Relaxed structures: K5AuAs2

In K5AuAs2, one As atom in 8 was replaced by Ge or Se. All runs used one cell of 32 atoms, in which the atoms and the lattice relaxed.

K5AuAs2 (P63/mmc), relaxed in PBEsol (GPAW):
{"group": "P6_3/mmc", "cell": {"a": 5.685, "c": 19.161}, "sites": [["As", "4f", "1/3", "2/3", 0.1204], ["Au", "2c", "1/3", "2/3", 0.25], ["K", "2d", "1/3", "2/3", 0.75], ["K", "4e", 0, 0, 0.1466], ["K", "4f", "1/3", "2/3", 0.5494]]}

Ge substituting for As in K5AuAs2 (P63/mmc), 1 in 8, spin-polarized, relaxed in PBEsol (GPAW):
32
Lattice="5.6957 0 0 -2.8478 4.9326 0 0 0 38.525" pbc="T T T"
K 2.848 1.644 0.841
Ge 0 3.288 2.401
K 0 0 2.921
K 2.848 1.644 4.885
Au 0 3.288 4.861
K 0 0 6.845
As 0 3.288 7.362
K 2.848 1.644 8.75
K 0 3.288 10.653
As 2.848 1.644 11.999
K 0 0 12.503
Au 2.848 1.644 14.481
K 0 3.288 14.496
K 0 0 16.472
As 2.848 1.644 16.964
K 0 3.288 18.33
K 2.848 1.644 20.22
As 0 3.288 21.576
K 0 0 22.08
K 2.848 1.644 24.067
Au 0 3.288 24.059
K 0 0 26.049
As 0 3.288 26.541
K 2.848 1.644 27.906
K 0 3.288 29.797
As 2.848 1.644 31.153
K 0 0 31.661
Au 2.848 1.644 33.636
K 0 3.288 33.646
K 0 0 35.638
As 2.848 1.644 36.118
K 0 3.288 37.489

Se substituting for As in K5AuAs2 (P63/mmc), 1 in 8, spin-polarized, relaxed in PBEsol (GPAW):
32
Lattice="5.6855 0 0 -2.8427 4.9238 0 0 0 38.7235" pbc="T T T"
K 2.843 1.641 0.82
Se 0 3.283 2.21
K 0 0 2.874
Au 0 3.283 4.78
K 2.843 1.641 5.245
K 0 0 7.01
As 0 3.283 7.241
K 2.843 1.641 8.906
K 0 3.283 10.746
As 2.843 1.641 12.077
K 0 0 12.632
Au 2.843 1.641 14.563
K 0 3.283 14.661
K 0 0 16.611
As 2.843 1.641 17.046
K 0 3.283 18.468
K 2.843 1.641 20.335
As 0 3.283 21.704
K 0 0 22.206
K 2.843 1.641 24.193
Au 0 3.283 24.188
K 0 0 26.173
As 0 3.283 26.672
K 2.843 1.641 28.051
K 0 3.283 29.901
As 2.843 1.641 31.355
K 0 0 31.767
K 0 3.283 33.662
Au 2.843 1.641 33.845
K 0 0 35.748
As 2.843 1.641 36.33
K 0 3.283 37.553
